Crystal record: Sc3AlGa4O12 (R3)

Sc3AlGa4O12 was modelled from InGaO3 (R-3; itself made from In2O3 by substitution) by replacing In by Al, then replacing 75% of the Al by Sc in an ordered pattern.

Method
Structure relaxed by PBEsol in the program VASP. Relaxed separately: the machine-learned potential SevenNet-l3i5.

Computing times, on virtual CPUs of a shared server
Method | k-points | One run
PBEsol (VASP) | 5×5×5 | 4.7 min on 2 CPUs
SevenNet-l3i5 | n/a | 2 s on 1 CPU
One run is the wall time to compute the 20-atom cell from scratch, at fixed geometry with those k-points, plus any analysis of its bands, orbitals and charges, which differs between methods.

Structure
The crystal is trigonal, R3 (No. 146, hexagonal axes), with a = 5.102 Å, c = 27.302 Å. Its sites are O 9b (0.3599, 0.0390, 0.2061), 9b (0.0246, 0.3439, 0.0418), 9b (0.3141, 0.3571, 0.2937), 9b (0.3017, 0.2810, 0.1232); Ga 3a (0, 0, 0.3247), 3a (0, 0, 0.8220), 3a (0, 0, 0.1756), 3a (0, 0, 0.6792); Sc 3a (0, 0, 0.4286), 3a (0, 0, 0.9309), 3a (0, 0, 0.5711); Al 3a (0, 0, 0.0735). Sc has 6 O at 2.03 to 2.21 Å; Al has 6 O at 1.90 to 2.02 Å; Ga has 6 O at 1.92 to 2.12 Å.

Stability
At 0 K, SevenNet-l3i5 finds no imaginary vibration in a supercell of 80 atoms. Its PBEsol energy of mixing from AlGaO3 and ScGaO3 in the R-3 structure is +18 meV/atom.

Properties
Property | PBEsol | SevenNet-l3i5
Band gap (eV) | 4.14 | n/a
Formation energy (eV/atom) | −2.695 | −2.565
Volume per atom (Å³) | 10.26 | 10.57
Bulk modulus (GPa) | n/a | 188
Harmonic-mean electron mass (m_e) | 0.433 | n/a

In PBEsol the gap is indirect; the valence edge is mainly O p.